Relaxed structures: Ta2WMoC4

One point defect at a time was put into Ta2WMoC4: C vacancy (next to 1 Mo, 3 Ta and 2 W); C vacancy (next to 2 Mo, 3 Ta and 1 W); Ta vacancy (site 1 of 2). The perfect cell has 24 atoms. Its lattice was held, and the atoms relaxed.

A neutral C vacancy (next to 1 Mo, 3 Ta and 2 W) in Ta2WMoC4 (Amm2), 24-atom cell, relaxed in r2SCAN:
23
Lattice="-2.9719 -5.703 0 2.9719 -2.8515 5.1572 -2.9719 2.8515 5.1572" pbc="T T T"
C -2.979 -4.328 1.675
C 0.033 -1.376 1.723
Mo -1.485 -5.669 2.535
Mo -1.479 0 2.536
Ta -1.485 -2.851 2.61
C -4.454 -4.252 4.328
C -1.491 -4.274 4.309
C 1.485 -4.233 4.334
C -1.455 -1.455 4.313
Ta 0.029 -5.678 5.144
Ta -2.963 -0.006 5.145
Ta -0.039 0.022 5.141
W -2.971 -2.851 5.163
W -0.015 -2.886 5.187
W -2.958 2.819 5.183
C 0.004 -1.47 6.84
C -2.998 -4.226 6.888
C -0.007 -4.229 6.863
C -2.968 -1.471 6.857
Mo -1.493 -2.847 7.712
Ta -1.48 -0.02 7.737
Ta -1.493 -5.7 7.771
C -1.514 -4.299 9.47

A neutral C vacancy (next to 1 Mo, 3 Ta and 2 W) in Ta2WMoC4 (Amm2), 24-atom cell, relaxed in PBEsol:
23
Lattice="-2.9527 -5.6873 0 2.9527 -2.8436 5.1216 -2.9527 2.8436 5.1216" pbc="T T T"
C -2.956 -4.318 1.667
C 0.034 -1.37 1.713
Mo -1.475 -5.651 2.523
Mo -1.47 0 2.525
Ta -1.476 -2.842 2.583
C -1.481 -4.256 4.272
C -4.424 -4.243 4.295
C 1.474 -4.228 4.302
C -1.447 -1.45 4.283
Ta 0.019 -5.67 5.104
W -0.014 -2.877 5.15
W -2.951 -2.843 5.126
Ta -2.945 -0.006 5.11
Ta -0.027 0.017 5.105
W -2.941 2.812 5.144
C -2.978 -4.212 6.84
C -0.009 -4.217 6.819
C -2.948 -1.468 6.812
C -0.001 -1.468 6.798
Ta -1.483 -5.685 7.708
Mo -1.484 -2.838 7.665
Ta -1.47 -0.012 7.691
C -1.502 -4.287 9.404

A neutral C vacancy (next to 2 Mo, 3 Ta and 1 W) in Ta2WMoC4 (Amm2), 24-atom cell, relaxed in r2SCAN:
23
Lattice="-2.9719 -5.703 0 2.9719 -2.8515 5.1572 -2.9719 2.8515 5.1572" pbc="T T T"
W -2.959 -5.702 0.017
C -2.973 -4.333 1.725
C 0.025 -1.378 1.707
Mo -1.486 -0.002 2.547
Mo -1.513 -5.681 2.553
Ta -1.492 -2.858 2.611
C -4.434 -4.252 4.338
C -1.515 -4.255 4.335
C 1.488 -4.254 4.312
C -1.491 -1.451 4.297
C 1.49 -1.446 4.283
Ta 0.001 -5.695 5.124
W -2.972 -2.823 5.139
Ta -2.97 0.001 5.149
Ta -0.003 -0.035 5.109
W -0.013 -2.846 5.175
C -0.027 -4.224 6.868
C -2.975 -1.497 6.872
C 0.004 -1.448 6.875
Mo -1.456 -2.821 7.713
Ta -1.448 -5.726 7.775
Ta -1.517 -0.035 7.787
C -1.482 -4.302 9.434

A neutral C vacancy (next to 2 Mo, 3 Ta and 1 W) in Ta2WMoC4 (Amm2), 24-atom cell, relaxed in PBEsol:
23
Lattice="-2.9527 -5.6873 0 2.9527 -2.8436 5.1216 -2.9527 2.8436 5.1216" pbc="T T T"
W -2.941 -5.686 0.014
C -2.955 -4.321 1.716
C 0.022 -1.371 1.701
Mo -1.501 -5.667 2.543
Mo -1.476 -0.002 2.537
Ta -1.481 -2.849 2.583
C -4.423 -1.446 4.247
C -4.405 -4.241 4.301
C -1.506 -4.243 4.298
C 1.48 -4.242 4.278
C -1.48 -1.446 4.266
C 1.476 -1.442 4.253
Ta 0 -5.68 5.092
W -2.953 -2.819 5.106
W -0.012 -2.838 5.136
Ta -2.951 0.001 5.114
Ta -0.002 -0.031 5.088
C -0.023 -4.21 6.826
C -2.955 -1.495 6.829
C 0.004 -1.454 6.832
Ta -1.446 -5.707 7.711
Mo -1.449 -2.815 7.665
Ta -1.501 -0.029 7.721

A neutral Ta vacancy (site 1 of 2) in Ta2WMoC4 (Amm2), 24-atom cell, relaxed in r2SCAN:
23
Lattice="-2.9719 -5.703 0 2.9719 -2.8515 5.1572 -2.9719 2.8515 5.1572" pbc="T T T"
W -2.941 -5.699 0.036
C -2.898 -4.351 1.666
C -0.014 -1.366 1.734
Ta -1.52 -2.81 2.545
Mo -1.486 0.08 2.549
Mo -1.486 -5.703 2.556
C -1.507 -4.215 4.301
C 1.507 -1.488 4.301
C -1.486 -1.439 4.278
C -4.447 -4.268 4.485
C -4.468 -1.435 4.485
W 0 -2.851 5.138
Ta -2.972 0 5.079
Ta -2.972 -5.699 5.181
Ta 0.001 -5.707 5.181
W -3.003 -2.856 5.193
C -3.046 -4.203 6.823
C 0.115 -4.156 6.796
C -0.115 -1.547 6.796
C -2.958 -1.485 6.891
Mo -1.486 -2.932 7.706
Ta -1.452 -0.042 7.702
C -1.486 -1.412 9.435
